Relaxed structures: TiNiCuAl

In TiNiCuAl, every Ni atom was replaced by Rh, Ir or Pt. Each began in the structure of TiNiCuAl, and the atoms and the lattice relaxed within its symmetry.

TiNiCuAl (F-43m), relaxed in AM05 (VASP):
{"group": "F-43m", "cell": {"a": 5.889}, "sites": [["Al", "4b", 0, 0, 0.5], ["Cu", "4d", 0.25, 0.25, 0.75], ["Ni", "4c", 0.25, 0.25, 0.25], ["Ti", "4a", 0, 0, 0]]}

TiNiCuAl (F-43m), relaxed in MS-B86bl (VASP):
{"group": "F-43m", "cell": {"a": 5.927}, "sites": [["Al", "4b", 0, 0, 0.5], ["Cu", "4d", 0.25, 0.25, 0.75], ["Ni", "4c", 0.25, 0.25, 0.25], ["Ti", "4a", 0, 0, 0]]}

TiNiCuAl (F-43m), relaxed in r2SCAN+rVV10 (our DFT code):
{"group": "F-43m", "cell": {"a": 5.893}, "sites": [["Al", "4b", 0, 0, 0.5], ["Cu", "4d", 0.25, 0.25, 0.75], ["Ni", "4c", 0.25, 0.25, 0.25], ["Ti", "4a", 0, 0, 0]]}

TiNiCuAl (F-43m), relaxed in BLYP (SIESTA):
{"group": "F-43m", "cell": {"a": 6.03}, "sites": [["Al", "4b", 0, 0, 0.5], ["Cu", "4d", 0.25, 0.25, 0.75], ["Ni", "4c", 0.25, 0.25, 0.25], ["Ti", "4a", 0, 0, 0]]}

TiRhCuAl (F-43m), relaxed in AM05 (VASP):
{"group": "F-43m", "cell": {"a": 6.02}, "sites": [["Al", "4b", 0, 0, 0.5], ["Cu", "4d", 0.25, 0.25, 0.75], ["Rh", "4c", 0.25, 0.25, 0.25], ["Ti", "4a", 0, 0, 0]]}

TiRhCuAl (F-43m), relaxed in MS-B86bl (VASP):
{"group": "F-43m", "cell": {"a": 6.061}, "sites": [["Al", "4b", 0, 0, 0.5], ["Cu", "4d", 0.25, 0.25, 0.75], ["Rh", "4c", 0.25, 0.25, 0.25], ["Ti", "4a", 0, 0, 0]]}

TiRhCuAl (F-43m), relaxed in r2SCAN+rVV10 (our DFT code):
{"group": "F-43m", "cell": {"a": 6.031}, "sites": [["Al", "4b", 0, 0, 0.5], ["Cu", "4d", 0.25, 0.25, 0.75], ["Rh", "4c", 0.25, 0.25, 0.25], ["Ti", "4a", 0, 0, 0]]}

TiRhCuAl (F-43m), relaxed in BLYP (SIESTA):
{"group": "F-43m", "cell": {"a": 6.182}, "sites": [["Al", "4b", 0, 0, 0.5], ["Cu", "4d", 0.25, 0.25, 0.75], ["Rh", "4c", 0.25, 0.25, 0.25], ["Ti", "4a", 0, 0, 0]]}

TiIrCuAl (F-43m), relaxed in AM05 (VASP):
{"group": "F-43m", "cell": {"a": 6.034}, "sites": [["Al", "4b", 0, 0, 0.5], ["Cu", "4d", 0.25, 0.25, 0.75], ["Ir", "4c", 0.25, 0.25, 0.25], ["Ti", "4a", 0, 0, 0]]}

TiIrCuAl (F-43m), relaxed in MS-B86bl (VASP):
{"group": "F-43m", "cell": {"a": 6.067}, "sites": [["Al", "4b", 0, 0, 0.5], ["Cu", "4d", 0.25, 0.25, 0.75], ["Ir", "4c", 0.25, 0.25, 0.25], ["Ti", "4a", 0, 0, 0]]}

TiIrCuAl (F-43m), relaxed in r2SCAN+rVV10 (our DFT code):
{"group": "F-43m", "cell": {"a": 6.045}, "sites": [["Al", "4b", 0, 0, 0.5], ["Cu", "4d", 0.25, 0.25, 0.75], ["Ir", "4c", 0.25, 0.25, 0.25], ["Ti", "4a", 0, 0, 0]]}

TiIrCuAl (F-43m), relaxed in BLYP (SIESTA):
{"group": "F-43m", "cell": {"a": 6.186}, "sites": [["Al", "4b", 0, 0, 0.5], ["Cu", "4d", 0.25, 0.25, 0.75], ["Ir", "4c", 0.25, 0.25, 0.25], ["Ti", "4a", 0, 0, 0]]}

TiPtCuAl (F-43m), relaxed in AM05 (VASP):
{"group": "F-43m", "cell": {"a": 6.083}, "sites": [["Al", "4b", 0, 0, 0.5], ["Cu", "4d", 0.25, 0.25, 0.75], ["Pt", "4c", 0.25, 0.25, 0.25], ["Ti", "4a", 0, 0, 0]]}

TiPtCuAl (F-43m), relaxed in MS-B86bl (VASP):
{"group": "F-43m", "cell": {"a": 6.118}, "sites": [["Al", "4b", 0, 0, 0.5], ["Cu", "4d", 0.25, 0.25, 0.75], ["Pt", "4c", 0.25, 0.25, 0.25], ["Ti", "4a", 0, 0, 0]]}

TiPtCuAl (F-43m), relaxed in BLYP (SIESTA):
{"group": "F-43m", "cell": {"a": 6.248}, "sites": [["Al", "4b", 0, 0, 0.5], ["Cu", "4d", 0.25, 0.25, 0.75], ["Pt", "4c", 0.25, 0.25, 0.25], ["Ti", "4a", 0, 0, 0]]}

TiPtCuAl (F-43m), held on the lattice of TiNiCuAl, relaxed in r2SCAN (our DFT code):
{"group": "F-43m", "cell": {"a": 5.909}, "sites": [["Al", "4b", 0, 0, 0.5], ["Cu", "4d", 0.25, 0.25, 0.75], ["Pt", "4c", 0.25, 0.25, 0.25], ["Ti", "4a", 0, 0, 0]]}

TiPtCuAl (F-43m), held on the lattice of TiNiCuAl, relaxed in PBEsol (our DFT code):
{"group": "F-43m", "cell": {"a": 5.888}, "sites": [["Al", "4b", 0, 0, 0.5], ["Cu", "4d", 0.25, 0.25, 0.75], ["Pt", "4c", 0.25, 0.25, 0.25], ["Ti", "4a", 0, 0, 0]]}

TiPtCuAl (F-43m), held on the lattice of TiNiCuAl, relaxed in AM05 (VASP):
{"group": "F-43m", "cell": {"a": 5.889}, "sites": [["Al", "4b", 0, 0, 0.5], ["Cu", "4d", 0.25, 0.25, 0.75], ["Pt", "4c", 0.25, 0.25, 0.25], ["Ti", "4a", 0, 0, 0]]}

TiPtCuAl (F-43m), held on the lattice of TiNiCuAl, relaxed in MS-B86bl (VASP):
{"group": "F-43m", "cell": {"a": 5.927}, "sites": [["Al", "4b", 0, 0, 0.5], ["Cu", "4d", 0.25, 0.25, 0.75], ["Pt", "4c", 0.25, 0.25, 0.25], ["Ti", "4a", 0, 0, 0]]}

TiPtCuAl (F-43m), held on the lattice of TiNiCuAl, relaxed in r2SCAN+rVV10 (our DFT code):
{"group": "F-43m", "cell": {"a": 5.893}, "sites": [["Al", "4b", 0, 0, 0.5], ["Cu", "4d", 0.25, 0.25, 0.75], ["Pt", "4c", 0.25, 0.25, 0.25], ["Ti", "4a", 0, 0, 0]]}

TiPtCuAl (F-43m), held on the lattice of TiNiCuAl, relaxed in BLYP (SIESTA):
{"group": "F-43m", "cell": {"a": 6.031}, "sites": [["Al", "4b", 0, 0, 0.5], ["Cu", "4d", 0.25, 0.25, 0.75], ["Pt", "4c", 0.25, 0.25, 0.25], ["Ti", "4a", 0, 0, 0]]}
